Computed properties of In2Al4N3P3 (P3m1)

The starting structure is that of AlN (P6_3mc), with 1/3 of the Al replaced by In and 1/2 of the N replaced by P in one ordered arrangement.

How was it computed?
We optimised the atoms and lattice with plane-wave r2SCAN in our DFT code, keeping the symmetry. We then ran the hybrid HSE06 (VASP) on the result. For comparison we relaxed it with PBEsol (our DFT code).

Computing times, on virtual CPUs of a shared AMD EPYC server
Method | k-points | One run
r2SCAN (our DFT code) | 10×10×2 | 65 s on 1 CPU
PBEsol (our DFT code) | 10×10×2 | 31 s on 1 CPU
r2SCAN+SOC (our DFT code) | 10×10×2 | 76 s on 2 CPUs
r2SCAN-L (VASP) | 10×10×2 | not given
HISS (our DFT code) | 10×10×2 | 69 s on 4 CPUs
HSE06 (VASP) | 10×10×2 | not given
One run is the wall time to compute the 12-atom cell from scratch, at fixed geometry with those k-points, plus any analysis of its bands, orbitals and charges, which differs between methods. HSE06 (VASP) takes its exact exchange from every second k-point along each axis.

The formation energy's elemental references include orthorhombic P.

Where are the atoms?
Trigonal, P3m1 (No. 156), with a = 3.631 Å, c = 17.791 Å
N 1c (2/3, 1/3, 0.2999), 1c (2/3, 1/3, 0.6172), 1b (1/3, 2/3, 0.7759)
Al 1c (2/3, 1/3, 0.1942), 1b (1/3, 2/3, 0.3265), 1c (2/3, 1/3, 0.5115), 1b (1/3, 2/3, 0.0086)
P 1b (1/3, 2/3, 0.1414), 1b (1/3, 2/3, 0.4589), 1c (2/3, 1/3, 0.9575)
In 1b (1/3, 2/3, 0.6545), 1c (2/3, 1/3, 0.8141)

What is known of its stability?
At 0 K, r2SCAN finds no imaginary vibration at the zone centre.

What does the calculation predict?
Property | r2SCAN | HSE06 | PBEsol
Band gap (eV) | 0.00 | 0.32 | 0.00
Formation energy (eV/atom) | −0.537 | n/a | −0.408
Volume per atom (Å³) | 16.93 | n/a | 16.83
Bulk modulus (GPa) | n/a | n/a | 107

It has no band gap in r2SCAN. The hybrid HISS in our DFT code disagrees on the band gap, giving 0.83 eV.